Relaxed structures: PdCu3

In PdCu3, one Pd atom in 8 was replaced by Sb or Bi. All runs used one cell of 32 atoms, in which the atoms and the lattice relaxed.

PdCu3 (Pm-3m), relaxed in SOGGA (VASP):
{"group": "Pm-3m", "cell": {"a": 3.642}, "sites": [["Cu", "3c", 0, 0.5, 0.5], ["Pd", "1a", 0, 0, 0]]}

Sb substituting for Pd in PdCu3 (Pm-3m), 1 in 8, relaxed in r2SCAN (our DFT code):
{"group": "Pm-3m", "cell": {"a": 7.384}, "sites": [["Cu", "12i", 0, 0.2552, 0.2552], ["Cu", "12j", 0.2513, 0.2513, 0.5], ["Pd", "1b", 0.5, 0.5, 0.5], ["Pd", "3c", 0, 0.5, 0.5], ["Pd", "3d", 0, 0, 0.5], ["Sb", "1a", 0, 0, 0]]}

Sb substituting for Pd in PdCu3 (Pm-3m), 1 in 8, relaxed in PBEsol (our DFT code):
{"group": "Pm-3m", "cell": {"a": 7.347}, "sites": [["Cu", "12i", 0, 0.255, 0.255], ["Cu", "12j", 0.2512, 0.2512, 0.5], ["Pd", "1b", 0.5, 0.5, 0.5], ["Pd", "3c", 0, 0.5, 0.5], ["Pd", "3d", 0, 0, 0.5], ["Sb", "1a", 0, 0, 0]]}

Sb substituting for Pd in PdCu3 (Pm-3m), 1 in 8, relaxed in SOGGA (VASP):
{"group": "Pm-3m", "cell": {"a": 7.323}, "sites": [["Cu", "12i", 0, 0.2548, 0.2548], ["Cu", "12j", 0.2512, 0.2512, 0.5], ["Pd", "1b", 0.5, 0.5, 0.5], ["Pd", "3c", 0, 0.5, 0.5], ["Pd", "3d", 0, 0, 0.5], ["Sb", "1a", 0, 0, 0]]}

Sb substituting for Pd in PdCu3 (Pm-3m), 1 in 8, relaxed in HSE12s (our DFT code):
{"group": "Pm-3m", "cell": {"a": 7.479}, "sites": [["Cu", "12i", 0, 0.2556, 0.2556], ["Cu", "12j", 0.2513, 0.2513, 0.5], ["Pd", "1b", 0.5, 0.5, 0.5], ["Pd", "3c", 0, 0.5, 0.5], ["Pd", "3d", 0, 0, 0.5], ["Sb", "1a", 0, 0, 0]]}

Sb substituting for Pd in PdCu3 (Pm-3m), 1 in 8, relaxed in HSE06 (our DFT code):
{"group": "Pm-3m", "cell": {"a": 7.458}, "sites": [["Cu", "12i", 0, 0.2554, 0.2554], ["Cu", "12j", 0.2513, 0.2513, 0.5], ["Pd", "1b", 0.5, 0.5, 0.5], ["Pd", "3c", 0, 0.5, 0.5], ["Pd", "3d", 0, 0, 0.5], ["Sb", "1a", 0, 0, 0]]}

Bi substituting for Pd in PdCu3 (Pm-3m), 1 in 8, relaxed in r2SCAN (our DFT code):
{"group": "Pm-3m", "cell": {"a": 7.413}, "sites": [["Bi", "1a", 0, 0, 0], ["Cu", "12i", 0, 0.2588, 0.2588], ["Cu", "12j", 0.2517, 0.2517, 0.5], ["Pd", "1b", 0.5, 0.5, 0.5], ["Pd", "3c", 0, 0.5, 0.5], ["Pd", "3d", 0, 0, 0.5]]}

Bi substituting for Pd in PdCu3 (Pm-3m), 1 in 8, relaxed in PBEsol (our DFT code):
{"group": "Pm-3m", "cell": {"a": 7.375}, "sites": [["Bi", "1a", 0, 0, 0], ["Cu", "12i", 0, 0.2584, 0.2584], ["Cu", "12j", 0.2517, 0.2517, 0.5], ["Pd", "1b", 0.5, 0.5, 0.5], ["Pd", "3c", 0, 0.5, 0.5], ["Pd", "3d", 0, 0, 0.5]]}

Bi substituting for Pd in PdCu3 (Pm-3m), 1 in 8, relaxed in SOGGA (VASP):
{"group": "Pm-3m", "cell": {"a": 7.35}, "sites": [["Bi", "1a", 0, 0, 0], ["Cu", "12i", 0, 0.2582, 0.2582], ["Cu", "12j", 0.2516, 0.2516, 0.5], ["Pd", "1b", 0.5, 0.5, 0.5], ["Pd", "3c", 0, 0.5, 0.5], ["Pd", "3d", 0, 0, 0.5]]}

Bi substituting for Pd in PdCu3 (Pm-3m), 1 in 8, relaxed in HSE12s (our DFT code):
{"group": "Pm-3m", "cell": {"a": 7.51}, "sites": [["Bi", "1a", 0, 0, 0], ["Cu", "12i", 0, 0.2589, 0.2589], ["Cu", "12j", 0.2517, 0.2517, 0.5], ["Pd", "1b", 0.5, 0.5, 0.5], ["Pd", "3c", 0, 0.5, 0.5], ["Pd", "3d", 0, 0, 0.5]]}

Bi substituting for Pd in PdCu3 (Pm-3m), 1 in 8, relaxed in HSE06 (our DFT code):
{"group": "Pm-3m", "cell": {"a": 7.488}, "sites": [["Bi", "1a", 0, 0, 0], ["Cu", "12i", 0, 0.2587, 0.2587], ["Cu", "12j", 0.2517, 0.2517, 0.5], ["Pd", "1b", 0.5, 0.5, 0.5], ["Pd", "3c", 0, 0.5, 0.5], ["Pd", "3d", 0, 0, 0.5]]}
